Computed properties of K4Sr3CdBi4 (I-42m)

This crystal was built from KSrSb (P4/nmm) by replacing Sb by Bi, then replacing 25% of the Sr by Cd in an ordered pattern.

Method
r2SCAN: meta-GGA DFT (VASP), gave the structure
G0W0@r2SCAN: many-body GW (VASP), at the r2SCAN geometry
PBEsol: plane-wave DFT (VASP), relaxed for itself
PET-OMAD-S: machine-learned potential, relaxed for itself

Computing times, on virtual CPUs of a shared Intel Xeon server
Method | k-points | One run
r2SCAN (VASP) | 3×3×3 | 5.8 min on 2 CPUs
PBEsol (VASP) | 3×3×3 | 5.6 min on 1 CPU
HSE06 (VASP) | 2×2×2 | 4.1 min on 12 CPUs
G0W0@r2SCAN (VASP) | 2×2×2 | 84 min on 16 CPUs
PET-OMAD-S | n/a | under 1 s on 1 CPU
One run is the wall time to compute the 12-atom cell from scratch, at fixed geometry with those k-points, plus any analysis of its bands, orbitals and charges, which differs between methods.

The G0W0@r2SCAN gap is rough, as its basis and k-mesh aren't fully converged. Spin-orbit coupling is left out of the properties listed below, though the crystal holds Bi.

Structure
Tetragonal, I-42m (No. 121), with a = 7.809 Å, c = 16.890 Å
K 8i (0.290, 0.290, 0.3160)
Cd 2a (0, 0, 0)
Sr 2b (0, 0, 1/2), 4c (0, 1/2, 0)
Bi 8i (0.237, 0.237, 0.1065)

Properties
Band gap (eV): r2SCAN gives 0.78, G0W0@r2SCAN gives 1.10, PBEsol gives 0.45
Formation energy (eV/atom): r2SCAN gives −0.746, PBEsol gives −0.585, PET-OMAD-S gives −0.589
Volume per atom (Å³): r2SCAN gives 42.92, PBEsol gives 41.46, PET-OMAD-S gives 41.74
Bulk modulus (GPa): r2SCAN gives 15, PBEsol gives 15, PET-OMAD-S gives 14
Harmonic-mean electron mass (m_e): r2SCAN gives 0.156, PBEsol gives 0.115
Harmonic-mean hole mass (m_e): r2SCAN gives 1.45
Shear modulus (GPa): r2SCAN gives 8, PBEsol gives 7, PET-OMAD-S gives 6

In r2SCAN the gap is indirect; the valence edge is mainly Bi p; the conduction edge is mainly Bi s and Cd s.

Stability
At 0 K, PBEsol finds no imaginary vibration at the zone centre. Its r2SCAN energy of mixing from KSrBi and KCdBi in the P4/nmm structure is −3 meV/atom.